Relaxed structures: V8Pt

In V8Pt, every Pt atom was replaced by Pd or Ir. Each began in the structure of V8Pt, and the atoms and the lattice relaxed within its symmetry.

V8Pt (I4/mmm), relaxed in r2SCAN+SOC (our DFT code):
{"group": "I4/mmm", "cell": {"a": 8.888, "c": 3.046}, "sites": [["Pt", "2a", 0, 0, 0], ["V", "8h", 0.1709, 0.1709, 0.5], ["V", "8i", 0, 0.3339, 0]]}

V8Pt (I4/mmm), relaxed in TM (VASP):
{"group": "I4/mmm", "cell": {"a": 8.906, "c": 3.043}, "sites": [["Pt", "2a", 0, 0, 0], ["V", "8h", 0.171, 0.171, 0.5], ["V", "8i", 0, 0.3343, 0]]}

V8Pt (I4/mmm), relaxed in HSEsol (our DFT code):
{"group": "I4/mmm", "cell": {"a": 8.784, "c": 2.997}, "sites": [["Pt", "2a", 0, 0, 0], ["V", "8h", 0.1713, 0.1713, 0.5], ["V", "8i", 0, 0.3341, 0]]}

V8Ir (I4/mmm), relaxed in r2SCAN+SOC (our DFT code):
{"group": "I4/mmm", "cell": {"a": 8.956, "c": 2.969}, "sites": [["Ir", "2a", 0, 0, 0], ["V", "8h", 0.169, 0.169, 0.5], ["V", "8i", 0, 0.3343, 0]]}

V8Ir (I4/mmm), relaxed in TM (VASP):
{"group": "I4/mmm", "cell": {"a": 8.971, "c": 2.966}, "sites": [["Ir", "2a", 0, 0, 0], ["V", "8h", 0.1689, 0.1689, 0.5], ["V", "8i", 0, 0.3349, 0]]}

V8Ir (I4/mmm), relaxed in HSE06 (our DFT code):
{"group": "I4/mmm", "cell": {"a": 8.956, "c": 2.923}, "sites": [["Ir", "2a", 0, 0, 0], ["V", "8h", 0.1693, 0.1693, 0.5], ["V", "8i", 0, 0.3355, 0]]}

V8Ir (I4/mmm), relaxed in HSEsol (our DFT code):
{"group": "I4/mmm", "cell": {"a": 8.878, "c": 2.905}, "sites": [["Ir", "2a", 0, 0, 0], ["V", "8h", 0.1694, 0.1694, 0.5], ["V", "8i", 0, 0.3352, 0]]}
